Pb2MgFeO4 (Pmmm)

This crystal was modelled from Sr2CaFeO4 (Pmmm; itself made from SrFeO2 by substitution) by replacing Sr by Pb, then replacing Ca by Mg.

Method
VASP relaxed the cell in PBEsol, with PBE PAW potentials (O, Mg, Fe, Pb_d), a 520 eV cutoff, Gaussian smearing of 0.1 eV. That geometry also served for r2SCAN (VASP). A copy was also relaxed with the machine-learned potential MACE-MPA-0.

Computing times, on virtual CPUs of a shared server
Method | k-points | One run
PBEsol (VASP) | 10×9×5 | 2.8 min on 6 CPUs
r2SCAN (VASP) | 10×9×5 | 11 min on 4 CPUs
MACE-MPA-0 | n/a | under 1 s on 1 CPU
One run is the wall time to compute the 8-atom cell from scratch, at fixed geometry with those k-points, plus any analysis of its bands, orbitals and charges, which differs between methods.

A machine-learned potential finds that this structure, once disturbed, distorts and gains at least 100 meV per atom. The density of states is a broadened average over interpolated bands, and can be 20% or more from the value at the Fermi level itself. PBEsol often misses the gap of magnetic compounds like this one. Bulk Pb2MgFeO4 was computed with parallel spins. At its relaxed geometry under PBEsol, one antiparallel start ends about 180 meV per magnetic atom higher, and no other order was tried.

Structure
data_Pb2MgFeO4
_symmetry_space_group_name_H-M 'Pmmm'
_symmetry_Int_Tables_number 47
_cell_length_a 3.648
_cell_length_b 3.942
_cell_length_c 7.809
_cell_angle_alpha 90
_cell_angle_beta 90
_cell_angle_gamma 90
loop_
_atom_site_label
_atom_site_fract_x
_atom_site_fract_y
_atom_site_fract_z
O1 0 0.5 0
O2 0 0 0.2629
O3 0 0.5 0.5
Mg1 0 0 0
Fe1 0 0 0.5
Pb1 0.5 0.5 0.2607

Stability
At 0 K, MACE-MPA-0 finds it unstable, with imaginary vibration at the zone centre (down to 133i cm⁻¹).

Properties
Property | PBEsol | MACE-MPA-0 | r2SCAN
Formation energy (eV/atom) | −1.289 | n/a | n/a
Spin moment per atom (μB) | 0.37 | n/a | 0.44
Volume per atom (Å³) | 14.04 | 15.05 | n/a
Density of states at E_F (states/eV per atom) | 0.36 | n/a | 0.17

It has no band gap in PBEsol, and the states at the Fermi level are mainly Fe d.